Ca2RuNbO6 (P4/mmm)

Ca2RuNbO6 was modelled from Sr2RuNbO6 (P4/mmm; itself made from SrRuO3 by substitution) by replacing Sr by Ca.

Method
Structure relaxed by PBE in the program VASP. Relaxed separately: the machine-learned potential MACE-MPA-0.

Computing times, on virtual CPUs of a shared server
Method | k-points | One run
PBE (VASP) | 8×8×4 | 3.9 min on 2 CPUs
MACE-MPA-0 | n/a | under 1 s on 1 CPU
One run is the wall time to compute the 10-atom cell from scratch, at fixed geometry with those k-points, plus any analysis of its bands, orbitals and charges, which differs between methods.

A machine-learned potential finds that this structure, once disturbed, distorts and gains at least 112 meV per atom. The density of states is a broadened average over interpolated bands, and can be 20% or more from the value at the Fermi level itself. PBE often misses the gap of magnetic compounds like this one. Bulk Ca2RuNbO6 was computed with parallel spins. At its relaxed geometry under PBE, one antiparallel start ends about 45 meV per magnetic atom higher, and no other order was tried.

Structure
The crystal is tetragonal (P4/mmm). Its primitive cell in extended XYZ format, in Å:
10
Lattice="0 -2.8168 2.8168 0 2.8168 2.8168 -7.9067 0 0" pbc="T T T"
O 0 -1.408 1.408
O 0 1.408 1.408
O -5.956 0 0
O -3.953 -1.408 1.408
O -3.953 1.408 1.408
O -1.951 0 0
Ca -5.662 0 2.817
Ca -2.245 0 2.817
Nb 0 0 0
Ru -3.953 0 0

Stability
At 0 K, MACE-MPA-0 finds it unstable, with imaginary vibration at the zone centre (down to 121i cm⁻¹).

Properties
Property | Method and value
Formation energy (eV/atom) | PBE gives −2.334, MACE-MPA-0 gives −2.387
Spin moment per atom (μB) | PBE gives 0.11
Volume per atom (Å³) | PBE gives 12.55, MACE-MPA-0 gives 12.82
Density of states at E_F (states/eV per atom) | PBE gives 0.24

It has no band gap in PBE, and the states at the Fermi level are mainly Ru d and O p.